Relaxed structures: Ga7P4Sb3

One point defect at a time was put into Ga7P4Sb3: Sb-on-P antisite (site 3 of 4); Sb vacancy (site 2 of 3). The perfect cell has 42 atoms. Its lattice was held, and the atoms relaxed.

Ga7P4Sb3 (Cm), relaxed in r2SCAN:
{"group": "Cm", "cell": {"a": 7.039, "b": 4.064, "c": 23.401, "beta": 95.75}, "sites": [["Ga", "2a", 0.0015, 0, 0.0044], ["Ga", "2a", 0.0715, 0.5, 0.7148], ["Ga", "2a", 0.1417, 0, 0.4252], ["Ga", "2a", 0.2205, 0.5, 0.1614], ["Ga", "2a", 0.282, 0, 0.8462], ["Ga", "2a", 0.3524, 0.5, 0.5573], ["Ga", "2a", 0.4311, 0, 0.293], ["P", "2a", 0.1052, 0.5, 0.8159], ["P", "2a", 0.1756, 0, 0.5269], ["P", "2a", 0.2542, 0.5, 0.2622], ["P", "2a", 0.4649, 0, 0.3946], ["Sb", "2a", 0.039, 0, 0.117], ["Sb", "2a", 0.3201, 0, 0.9603], ["Sb", "2a", 0.3903, 0.5, 0.6709]]}

Ga7P4Sb3 (Cm), relaxed in PBEsol:
{"group": "Cm", "cell": {"a": 7.016, "b": 4.051, "c": 23.334, "beta": 95.75}, "sites": [["Ga", "2a", 0.0688, 0.5, 0.7067], ["Ga", "2a", 0.1478, 0, 0.4432], ["Ga", "2a", 0.2182, 0.5, 0.1544], ["Ga", "2a", 0.2793, 0, 0.838], ["Ga", "2a", 0.3584, 0.5, 0.575], ["Ga", "2a", 0.4284, 0, 0.2853], ["Ga", "2a", 0.4985, 0.5, 0.9955], ["P", "2a", 0.035, 0.5, 0.605], ["P", "2a", 0.2456, 0, 0.7372], ["P", "2a", 0.3244, 0.5, 0.4731], ["P", "2a", 0.3948, 0, 0.1841], ["Sb", "2a", 0.1098, 0, 0.3295], ["Sb", "2a", 0.18, 0.5, 0.0402], ["Sb", "2a", 0.461, 0.5, 0.883]]}

A neutral Sb-on-P antisite (site 3 of 4) in Ga7P4Sb3 (Cm), 42-atom cell, relaxed in r2SCAN:
42
Lattice="-6.0962 -3.5197 0 0 -7.0393 0 2.0321 1.1732 23.2833" pbc="T T T"
Sb -4.067 -9.384 0.921
Sb -2.032 -5.869 0.921
Sb 0.003 -2.345 0.904
Ga 0.001 -2.346 3.544
Ga -4.065 -9.385 3.568
Ga -2.032 -5.867 3.568
P -4.073 -4.698 4.248
P -0.001 -4.682 4.248
P -2.023 -1.18 4.248
Ga -4.074 -4.699 6.591
Ga 0 -4.681 6.591
Ga -2.022 -1.179 6.591
Sb -4.043 -7.052 7.603
Sb 0 -7.015 7.603
Sb -2.053 -3.532 7.604
Ga -3.902 -7.133 10.231
Ga 0 -6.853 10.231
Ga -2.194 -3.613 10.232
P -2.032 -5.866 11.02
P -4.064 -2.346 11.02
Sb 0 -2.347 10.973
Ga -2.032 -5.866 13.411
Ga -4.064 -2.346 13.411
Ga 0 -2.347 13.553
P -2.047 -8.204 14.153
P -4.05 -4.684 14.152
P 0 -4.71 14.153
Ga -2.048 -8.203 16.511
Ga -4.047 -4.683 16.51
Ga 0.001 -4.711 16.511
P -4.073 -7.033 17.214
P -2.022 -3.514 17.214
P 0.001 -0.011 17.214
Ga -4.069 -7.035 19.554
Ga -2.028 -3.517 19.554
Ga 0.001 -0.006 19.554
Sb -4.064 -9.384 20.57
Sb -2.031 -5.867 20.57
Sb -0.001 -2.347 20.586
Ga -4.064 -9.382 23.18
Ga -2.029 -5.868 23.18
Ga -0.003 -2.348 23.193

A neutral Sb-on-P antisite (site 3 of 4) in Ga7P4Sb3 (Cm), 42-atom cell, relaxed in PBEsol:
42
Lattice="-6.0765 -3.5082 0 0 -7.0165 0 2.0255 1.1694 23.2161" pbc="T T T"
Sb -4.054 -9.354 0.927
Sb -2.026 -5.851 0.927
Sb 0.003 -2.337 0.907
Ga 0.001 -2.338 3.539
Ga -4.052 -9.355 3.567
Ga -2.026 -5.849 3.567
P -4.061 -4.683 4.236
P -0.001 -4.666 4.236
P -2.016 -1.176 4.236
Ga -4.062 -4.684 6.575
Ga -0.001 -4.665 6.574
Ga -2.015 -1.176 6.574
Sb -4.029 -7.029 7.592
Sb 0 -6.992 7.592
Sb -2.047 -3.521 7.593
Ga -3.886 -7.112 10.212
Ga 0 -6.826 10.212
Ga -2.191 -3.604 10.213
Sb 0 -2.339 10.943
P -2.026 -5.847 10.996
P -4.051 -2.339 10.996
Ga -2.026 -5.847 13.38
Ga -4.051 -2.339 13.38
Ga 0 -2.339 13.521
P -2.041 -8.177 14.105
P -4.036 -4.669 14.104
P 0 -4.695 14.105
Ga -2.041 -8.176 16.459
Ga -4.034 -4.668 16.458
Ga 0.001 -4.696 16.459
P -4.061 -7.009 17.149
P -2.014 -3.502 17.149
P 0.002 -0.012 17.149
Ga -4.057 -7.012 19.481
Ga -2.02 -3.505 19.481
Ga 0.001 -0.007 19.481
Sb -4.051 -9.353 20.507
Sb -2.024 -5.848 20.507
Sb -0.001 -2.34 20.526
Ga -4.051 -9.351 23.107
Ga -2.022 -5.85 23.107
Ga -0.004 -2.341 23.123

A neutral Sb vacancy (site 2 of 3) in Ga7P4Sb3 (Cm), 42-atom cell, spin-polarized, relaxed in r2SCAN:
41
Lattice="-6.0962 -3.5197 0 0 -7.0393 0 2.0321 1.1732 23.2833" pbc="T T T"
Sb -2.045 -5.855 0.963
Sb 0.003 -2.363 0.963
Sb -4.047 -2.336 0.966
Ga -2.032 -5.864 3.65
Ga -4.061 -2.345 3.656
Ga 0.003 -2.347 3.65
P -4.096 -4.674 4.374
P 0.001 -4.73 4.374
P -1.993 -1.151 4.375
Ga -0.016 -5.26 6.767
Ga -4.563 -4.423 6.767
Ga -1.535 -0.886 6.769
Sb -4.068 -7.047 7.495
Sb -2.041 -3.519 7.495
Ga -4.064 -7.04 10.12
Ga -2.033 -3.519 10.12
Ga 0 0 10.614
P -2.044 -5.859 10.938
P 0 -2.36 10.938
P -4.052 -2.339 10.94
Ga -2.035 -5.865 13.334
Ga -4.062 -2.345 13.335
Ga 0 -2.349 13.334
P -4.065 -4.694 14.052
P -0.001 -4.693 14.052
P -2.032 -1.173 14.052
Ga -4.061 -4.695 16.434
Ga 0 -4.689 16.434
Ga -2.034 -1.174 16.434
P -4.063 -7.041 17.161
P -2.033 -3.518 17.161
P 0.002 0.001 17.152
Ga -4.064 -7.046 19.522
Ga -2.038 -3.516 19.522
Ga 0.007 0.004 19.515
Sb -2.03 -5.867 20.556
Sb -4.064 -2.347 20.587
Sb 0 -2.345 20.556
Ga -2.029 -5.866 23.189
Ga -4.062 -2.345 23.238
Ga 0.001 -2.344 23.189

A neutral Sb vacancy (site 2 of 3) in Ga7P4Sb3 (Cm), 42-atom cell, spin-polarized, relaxed in PBEsol:
41
Lattice="-6.0765 -3.5082 0 0 -7.0165 0 2.0255 1.1694 23.2161" pbc="T T T"
Sb -2.045 -5.835 0.981
Sb 0 -2.362 0.981
Sb -4.033 -2.328 0.983
Ga -2.029 -5.846 3.662
Ga -4.051 -2.339 3.665
Ga 0 -2.343 3.662
P -4.087 -4.66 4.383
P -0.002 -4.718 4.383
P -1.992 -1.15 4.377
Ga -0.014 -5.268 6.766
Ga -4.569 -4.395 6.766
Ga -1.511 -0.872 6.758
Sb -4.049 -7.027 7.462
Sb -2.034 -3.501 7.462
Ga -4.047 -7.016 10.091
Ga -2.023 -3.505 10.091
Ga 0.005 0.003 10.546
P -2.038 -5.836 10.894
P 0.004 -2.355 10.894
P -4.031 -2.327 10.899
Ga -2.023 -5.847 13.29
Ga -4.051 -2.339 13.294
Ga 0.001 -2.337 13.29
P -4.049 -4.679 13.997
P 0 -4.675 13.997
P -2.025 -1.169 13.997
Ga -4.047 -4.68 16.375
Ga 0 -4.673 16.375
Ga -2.027 -1.17 16.375
P -4.05 -7.019 17.1
P -2.027 -3.506 17.1
P 0.003 0.002 17.089
Ga 0.009 0.005 19.447
Ga -4.051 -7.027 19.455
Ga -2.034 -3.503 19.455
Sb -2.024 -5.848 20.497
Sb -4.052 -2.34 20.54
Sb 0 -2.337 20.497
Ga -2.025 -5.848 23.122
Ga -0.001 -2.338 23.122
Ga -4.052 -2.339 23.185
